Relaxed structures: Ag2In2AsBr

One point defect at a time was put into Ag2In2AsBr: In vacancy (next to 2 Ag and 2 As); In interstitial. The perfect cell has 24 atoms. Its lattice was held, and the atoms relaxed.

Ag2In2AsBr (Pmn21), relaxed in PBEsol:
{"group": "Pmn2_1", "cell": {"a": 4.381, "b": 9.454, "c": 7.122}, "sites": [["Ag", "2a", 0, 0.0341, 0.1014], ["Ag", "2a", 0, 0.637, 0.404], ["As", "2a", 0, 0.9095, 0.4233], ["Br", "2a", 0, 0.4699, 0.0946], ["In", "2a", 0, 0.2218, 0.6637], ["In", "2a", 0, 0.8079, 0.8131]]}

A neutral In vacancy (next to 2 Ag and 2 As) in Ag2In2AsBr (Pmn21), 24-atom cell, relaxed in PBEsol:
23
Lattice="-4.3811 0 -7.122 4.3811 0 -7.122 0 -9.4544 0" pbc="T T T"
In 0 -1.695 -12.908
As 0 -0.834 -10.069
Ag 0 -3.394 -9.983
In -2.038 -7.568 -9.337
In 2.038 -7.568 -9.337
In -2.163 -1.937 -8.301
In 2.163 -1.937 -8.301
Br 0 -5.248 -8.114
Ag 0 -9.212 -7.619
As -2.271 -8.602 -6.575
As 2.271 -8.602 -6.575
Ag -2.211 -6.09 -6.257
Ag 2.211 -6.09 -6.257
In 0 -2.133 -5.765
In 0 -7.419 -4.808
Br -2.131 -4.229 -4.432
Br 2.131 -4.229 -4.432
Ag -2.214 -0.218 -4.254
Ag 2.214 -0.218 -4.254
As 0 -0.958 -3.102
Ag 0 -3.431 -2.506
Ag 0 -9.103 -0.866
Br 0 -5.353 -0.783
